Relaxed structures: Hf2Zr5C3N4

One point defect at a time was put into Hf2Zr5C3N4: C-on-N antisite (site 3 of 4); Zr vacancy (site 1 of 5). The perfect cell has 42 atoms. Its lattice was held, and the atoms relaxed.

A neutral C-on-N antisite (site 3 of 4) in Hf2Zr5C3N4 (Cm), 42-atom cell, relaxed in r2SCAN:
42
Lattice="4.9045 -2.8316 0 0 -5.6632 0 0 1.8877 -18.6955" pbc="T T T"
N 0 -3.776 -18.675
N 3.27 -3.775 -18.673
N 1.635 -0.944 -18.673
Hf 1.636 -4.72 -17.321
Hf 0 -1.886 -17.321
Hf 3.268 -1.888 -17.321
C 3.27 -5.664 -16.057
C 1.634 -2.832 -16.057
C 0 0.001 -16.057
Zr 0 -3.776 -14.721
Zr 3.27 -3.776 -14.699
Zr 1.635 -0.944 -14.699
N 1.627 -4.714 -13.337
N 0 -1.897 -13.336
N 3.278 -1.882 -13.337
Zr 3.295 -5.678 -12.014
Zr 1.61 -2.846 -12.014
Zr 0 0.029 -12.014
C 0 -3.775 -10.696
N 3.269 -3.775 -10.698
N 1.635 -0.944 -10.698
Zr 1.61 -4.705 -9.389
Zr 0 -1.916 -9.389
Zr 3.294 -1.873 -9.389
N 3.278 -5.668 -8.061
N 1.627 -2.837 -8.061
N 0 0.01 -8.061
Zr 0 -3.775 -6.651
Zr 3.27 -3.775 -6.672
Zr 1.635 -0.943 -6.672
C 1.634 -4.719 -5.381
C 0 -1.889 -5.38
C 3.27 -1.887 -5.381
Zr 3.269 -5.663 -3.996
Zr 1.635 -2.831 -3.996
Zr 0 -0.001 -3.996
C 0 -3.775 -2.575
C 3.27 -3.776 -2.576
C 1.635 -0.944 -2.576
Hf 1.634 -4.72 -1.343
Hf 0 -1.888 -1.343
Hf 3.27 -1.889 -1.343

A neutral C-on-N antisite (site 3 of 4) in Hf2Zr5C3N4 (Cm), 42-atom cell, relaxed in PBEsol:
42
Lattice="4.8701 -2.8118 0 0 -5.6236 0 0 1.8745 -18.5428" pbc="T T T"
N 0 -3.749 -18.523
N 3.247 -3.749 -18.522
N 1.623 -0.937 -18.522
Hf 1.624 -4.686 -17.183
Hf 0 -1.873 -17.183
Hf 3.246 -1.875 -17.183
C 3.247 -5.624 -15.919
C 1.623 -2.812 -15.919
C 0 0 -15.919
Zr 0 -3.75 -14.587
Zr 3.247 -3.75 -14.572
Zr 1.623 -0.938 -14.572
N 1.616 -4.681 -13.229
N 0 -1.883 -13.229
N 3.254 -1.87 -13.229
Zr 3.262 -5.633 -11.918
Zr 1.608 -2.821 -11.918
Zr 0 0.018 -11.918
C 0 -3.749 -10.609
N 3.247 -3.749 -10.609
N 1.623 -0.937 -10.609
Zr 1.608 -4.677 -9.309
Zr 0 -1.893 -9.309
Zr 3.262 -1.865 -9.309
N 3.254 -5.628 -7.991
N 1.616 -2.817 -7.991
N 0 0.009 -7.991
Zr 0 -3.748 -6.613
Zr 3.247 -3.748 -6.628
Zr 1.623 -0.937 -6.628
C 1.623 -4.686 -5.334
C 0 -1.875 -5.333
C 3.247 -1.874 -5.334
Zr 3.246 -5.623 -3.965
Zr 1.624 -2.812 -3.965
Zr 0 -0.001 -3.965
C 0 -3.749 -2.566
C 3.247 -3.749 -2.567
C 1.623 -0.937 -2.567
Hf 1.623 -4.687 -1.325
Hf 0 -1.875 -1.326
Hf 3.247 -1.875 -1.325

A neutral Zr vacancy (site 1 of 5) in Hf2Zr5C3N4 (Cm), 42-atom cell, relaxed in r2SCAN:
41
Lattice="4.9045 -2.8316 0 0 -5.6632 0 0 1.8877 -18.6955" pbc="T T T"
N 3.27 -3.776 -18.664
N 0 -3.776 -18.617
N 1.635 -0.944 -18.617
Hf 1.623 -4.726 -17.337
Hf 0.012 -1.895 -17.337
Hf 3.27 -1.874 -17.336
C 3.27 -5.661 -16.043
C 1.637 -2.833 -16.042
C 4.903 -2.833 -16.042
Zr 0 -3.775 -14.688
Zr 3.27 -3.777 -14.698
Zr 1.634 -0.944 -14.688
N 1.637 -4.719 -13.325
N 4.903 -4.719 -13.325
N 3.27 -1.888 -13.324
Zr 3.27 -5.66 -12.021
Zr 1.636 -2.833 -12.015
Zr 4.903 -2.833 -12.015
N 4.902 -6.605 -10.69
N 3.27 -3.78 -10.688
N 1.637 -0.942 -10.69
Zr 1.631 -4.716 -9.389
Zr 0.004 -1.885 -9.389
Zr 3.27 -1.894 -9.391
N 3.27 -5.662 -8.104
N 1.635 -2.832 -8.128
N 0 0 -8.128
Zr 4.865 -6.585 -6.609
Zr 3.27 -3.821 -6.608
Zr 1.674 -0.922 -6.609
C 1.538 -4.663 -5.46
C 3.27 -1.999 -5.46
C 0.097 -1.832 -5.46
Zr 1.634 -2.831 -3.981
Zr 0 0 -3.981
C 0.089 -3.827 -2.525
C 3.27 -3.672 -2.525
C 1.545 -0.995 -2.525
Hf 1.674 -4.741 -1.39
Hf 4.865 -4.741 -1.39
Hf 3.27 -1.842 -1.39

A neutral Zr vacancy (site 1 of 5) in Hf2Zr5C3N4 (Cm), 42-atom cell, relaxed in PBEsol:
41
Lattice="4.8701 -2.8118 0 0 -5.6236 0 0 1.8745 -18.5428" pbc="T T T"
N 0 -3.749 -18.478
N 3.247 -3.749 -18.517
N 1.623 -0.937 -18.478
Hf 1.613 -4.692 -17.201
Hf 0.01 -1.881 -17.201
Hf 3.247 -1.863 -17.201
C 3.247 -5.621 -15.909
C 1.625 -2.813 -15.908
C 4.868 -2.813 -15.908
Zr 0 -3.749 -14.564
Zr 3.247 -3.75 -14.571
Zr 1.623 -0.937 -14.564
N 1.625 -4.686 -13.217
N 4.869 -4.686 -13.217
N 3.247 -1.875 -13.216
Zr 3.247 -5.622 -11.92
Zr 1.624 -2.812 -11.914
Zr 4.87 -2.812 -11.914
N 4.868 -6.559 -10.602
N 3.247 -3.753 -10.6
N 1.626 -0.935 -10.602
Zr 1.619 -4.684 -9.306
Zr 0.004 -1.872 -9.306
Zr 3.247 -1.879 -9.308
N 3.247 -5.623 -8.024
N 1.624 -2.812 -8.045
N 0 0 -8.045
Zr 4.834 -6.54 -6.571
Zr 3.247 -3.792 -6.571
Zr 1.66 -0.917 -6.571
C 1.537 -4.636 -5.403
C 3.247 -1.974 -5.404
C 0.087 -1.825 -5.403
Zr 1.623 -2.812 -3.954
Zr 0 0 -3.954
C 0.079 -3.795 -2.521
C 3.247 -3.658 -2.521
C 1.544 -0.983 -2.521
Hf 1.659 -4.707 -1.37
Hf 4.834 -4.707 -1.37
Hf 3.247 -1.833 -1.37
